Au3VO4 (I-42m)

This crystal was built from Cu3VO4 (I-42m) by replacing Cu by Au.

How was it computed?
r2SCAN: meta-GGA DFT (VASP), gave the structure
PBEsol: plane-wave DFT (VASP), relaxed for itself
MACE-MPA-0: machine-learned potential, relaxed for itself

Computing times, on virtual CPUs of a shared Intel Xeon server
Method | k-points | One run
r2SCAN (VASP) | 10×10×10 | not given
r2SCAN (GPAW) | 10×10×10 | 9.4 min on 8 CPUs
PBEsol (VASP) | 10×10×10 | not given
SCAN+rVV10 (VASP) | 10×10×10 | not given
MACE-MPA-0 | n/a | under 1 s on 1 CPU
PBEsol+DMFT (w2dynamics) | 8×8×8 | not given
One run is the wall time to compute the 8-atom cell from scratch, at fixed geometry with those k-points, plus any analysis of its bands, orbitals and charges, which differs between methods. DMFT's k-points and times are for primitive cells, which can have fewer atoms, and one run covers its bands and all the iterations of its loop.

A machine-learned potential finds that this structure, once disturbed, distorts and gains at least 275 meV per atom. The density of states is a broadened average over interpolated bands, and can be 20% or more from the value at the Fermi level itself.

Where are the atoms?
{"space_group": "I-42m (No. 121)", "abc_angstrom": [4.898, 4.898, 10.3], "angles": [90, 90, 90], "sites": [["O", "8i", 0.2967, 0.2967, 0.0984], ["V", "2b", 0, 0, 0.5], ["Au", "2a", 0, 0, 0], ["Au", "4d", 0, 0.5, 0.25]]}

What does the calculation predict?
Property | r2SCAN | PBEsol | MACE-MPA-0
Formation energy (eV/atom) | −0.697 | −0.577 | n/a
Volume per atom (Å³) | 15.45 | 14.94 | 16.13
Density of states at E_F (states/eV per atom) | 0.33 | 0.39 | n/a

It has no band gap in r2SCAN, and the states at the Fermi level are mainly Au d and O p. Dynamical mean-field theory (PBEsol+DMFT in w2dynamics; U = 5.8 eV and J = 0.64 eV on V d; a static U of 8 eV on O p) describes the paramagnet at 600 K. Such results depend on U and J, and some true Mott insulators stay metals. The paramagnet is a Fermi liquid. It has a mass enhancement of 1.0 and no large unscreened d moment.

What is known of its stability?
At 0 K, MACE-MPA-0 finds it unstable, with imaginary vibration at the zone centre (down to 120i cm⁻¹).